Relaxed structures: Sr2Rh

Films of Sr2Rh were cut with (110), (111) or (311) faces. Each has the bulk's composition, and bare surfaces. The in-plane lattice was held at the bulk's, and all atoms relaxed.

Sr2Rh (Fm-3m), relaxed in r2SCAN+D3(BJ):
{"group": "Fm-3m", "cell": {"a": 7.23}, "sites": [["Rh", "4a", 0, 0, 0], ["Sr", "8c", 0.25, 0.25, 0.25]]}

The (110) surface of Sr2Rh (Fm-3m), 10.2 Å film, relaxed in r2SCAN:
12
Lattice="5.1519 0 0 0 7.2859 0 0 0 20.6397" pbc="T T F"
Sr 0 1.887 6.403
Sr 0 5.399 6.403
Rh 2.576 3.643 6.726
Rh 0 0 8.835
Sr 2.576 1.812 9.031
Sr 2.576 5.474 9.031
Sr 0 1.831 11.609
Sr 0 5.455 11.609
Rh 2.576 3.643 11.805
Rh 0 0 13.914
Sr 2.576 1.756 14.236
Sr 2.576 5.53 14.236

The (110) surface of Sr2Rh (Fm-3m), 10.2 Å film, relaxed in PBEsol:
12
Lattice="5.0862 0 0 0 7.1929 0 0 0 20.6397" pbc="T T F"
Sr 0 1.86 6.463
Sr 0 5.333 6.463
Rh 2.543 3.596 6.779
Rh 0 0 8.855
Sr 2.543 1.792 9.061
Sr 2.543 5.401 9.061
Sr 0 1.805 11.579
Sr 0 5.388 11.579
Rh 2.543 3.596 11.785
Rh 0 0 13.861
Sr 2.543 1.737 14.177
Sr 2.543 5.456 14.177

The (110) surface of Sr2Rh (Fm-3m), 10.2 Å film, relaxed in r2SCAN+D3(BJ):
12
Lattice="5.1124 0 0 0 7.23 0 0 0 20.6397" pbc="T T F"
Sr 0 1.868 6.403
Sr 0 5.362 6.403
Rh 2.556 3.615 6.728
Rh 0 0 8.849
Sr 2.556 1.798 9.037
Sr 2.556 5.432 9.037
Sr 0 1.817 11.602
Sr 0 5.413 11.602
Rh 2.556 3.615 11.79
Rh 0 0 13.912
Sr 2.556 1.747 14.237
Sr 2.556 5.483 14.237

The (111) surface of Sr2Rh (Fm-3m), 8.3 Å film, relaxed in r2SCAN:
6
Lattice="5.1519 0 0 -2.5759 4.4617 0 0 0 19.2378" pbc="T T F"
Sr 0 0 6.321
Rh 2.576 1.487 7.51
Sr 0 2.974 8.592
Sr 2.576 1.487 10.646
Rh 0 2.974 11.728
Sr 0 0 12.917

The (111) surface of Sr2Rh (Fm-3m), 8.3 Å film, relaxed in PBEsol:
6
Lattice="5.0862 0 0 -2.5431 4.4048 0 0 0 19.2378" pbc="T T F"
Sr 0 0 6.384
Rh 2.543 1.468 7.539
Sr 0 2.937 8.613
Sr 2.543 1.468 10.624
Rh 0 2.937 11.699
Sr 0 0 12.854

The (111) surface of Sr2Rh (Fm-3m), 8.3 Å film, relaxed in r2SCAN+D3(BJ):
6
Lattice="5.1124 0 0 -2.5562 4.4275 0 0 0 19.2378" pbc="T T F"
Sr 0 0 6.297
Rh 2.556 1.476 7.506
Sr 0 2.952 8.585
Sr 2.556 1.476 10.652
Rh 0 2.952 11.731
Sr 0 0 12.94

The (311) surface of Sr2Rh (Fm-3m), 10.9 Å film, relaxed in r2SCAN:
15
Lattice="5.1519 0 0 -2.5759 8.5434 0 0 0 22.7727" pbc="T T F"
Sr 0 1.856 6.462
Sr 0 6.765 6.518
Rh 0 4.276 7.93
Rh 2.576 0.65 8.279
Sr 2.576 3.738 8.942
Sr 0 0.705 9.852
Sr 0 6.526 10.076
Rh 2.576 5.437 11.386
Sr 0 4.347 12.696
Sr 2.576 1.625 12.921
Sr 2.576 7.136 13.83
Rh 0 1.68 14.493
Rh 0 6.598 14.843
Sr 2.576 0.474 16.31
Sr 0 4.109 16.255

The (311) surface of Sr2Rh (Fm-3m), 10.9 Å film, relaxed in PBEsol:
15
Lattice="5.0862 0 0 -2.5431 8.4345 0 0 0 22.7727" pbc="T T F"
Sr 0 1.808 6.554
Sr 0 6.661 6.603
Rh 0 4.211 8.022
Rh 2.543 0.633 8.329
Sr 2.543 3.679 8.987
Sr 0 0.701 9.902
Sr 0 6.46 10.114
Rh 2.543 5.367 11.386
Sr 0 4.274 12.658
Sr 2.543 1.599 12.87
Sr 2.543 7.056 13.785
Rh 0 1.668 14.444
Rh 0 6.524 14.75
Sr 2.543 0.493 16.219
Sr 0 4.074 16.17

The (311) surface of Sr2Rh (Fm-3m), 10.9 Å film, relaxed in r2SCAN+D3(BJ):
15
Lattice="5.1124 0 0 -2.5562 8.4779 0 0 0 22.7727" pbc="T T F"
Sr 0 1.809 6.475
Sr 0 6.685 6.526
Rh 0 4.22 7.948
Rh 2.556 0.635 8.292
Sr 2.556 3.698 8.961
Sr 0 0.711 9.872
Sr 0 6.477 10.078
Rh 2.556 5.395 11.386
Sr 0 4.314 12.695
Sr 2.556 1.601 12.901
Sr 2.556 7.092 13.812
Rh 0 1.678 14.481
Rh 0 6.57 14.825
Sr 0 4.105 16.247
Sr 2.556 0.503 16.298
